WMoO4 (Cm)

The starting structure is that of WS2 (R3m), with S replaced by O and half of the W replaced by Mo in one ordered arrangement.

Structure relaxed by PBE+D3(BJ) in the program VASP. Also run on that structure: the hybrid HSE06@PBE (GPAW). Relaxed separately: the machine-learned potential PET-OMat-S+D3(BJ).

Computing times, on virtual CPUs of a shared server
Method | k-points | One run
PBE+D3(BJ) (VASP) | 9×5×9 | not given
r2SCAN (VASP) | 9×5×9 | not given
HSE06@PBE (GPAW) | 5×3×5 | 6.7 min on 4 CPUs
PET-OMat-S+D3(BJ) | n/a | under 1 s on 1 CPU
One run is the wall time to compute the 6-atom cell from scratch, at fixed geometry with those k-points, plus any analysis of its bands, orbitals and charges, which differs between methods.

The HSE06@PBE k-mesh misses a band edge, which was reached by a step of 0.21 eV along the PBE+D3(BJ) bands. Spin-orbit coupling is left out of the properties listed below, though the crystal holds W.

The crystal is monoclinic (Cm). Its primitive cell in POSCAR format:
WMoO4
1.0
0 2.8244 0
-0.686 0 4.844
5.0455 -1.4122 -0.1105
O Mo W
4 1 1
Direct
0.8753 0.2893 0.7506
0.1227 0.3718 0.2454
0.3753 0.7941 0.7506
0.6226 0.8768 0.2453
0.499 0.4979 0.998
0.999 0.0014 0.9979

Mo has 6 O at 2.05 to 2.06 Å; W has 6 O at 2.03 to 2.04 Å.

At 0 K, PET-OMat-S+D3(BJ) finds no imaginary vibration in a supercell of 48 atoms.

Band gap (eV): PBE+D3(BJ) gives 0.80, HSE06@PBE gives 1.59
Formation energy (eV/atom): PBE+D3(BJ) gives −1.908
Volume per atom (Å³): PBE+D3(BJ) gives 11.47, PET-OMat-S+D3(BJ) gives 11.64
Bulk modulus (GPa): PBE+D3(BJ) gives 106, PET-OMat-S+D3(BJ) gives 103
Harmonic-mean hole mass (m_e): PBE+D3(BJ) gives 0.48
Shear modulus (GPa): PBE+D3(BJ) gives 60, PET-OMat-S+D3(BJ) gives 58

In PBE+D3(BJ) the gap is indirect; the valence edge is mainly O p, Mo d and W d; the conduction edge is mainly Mo d and W d.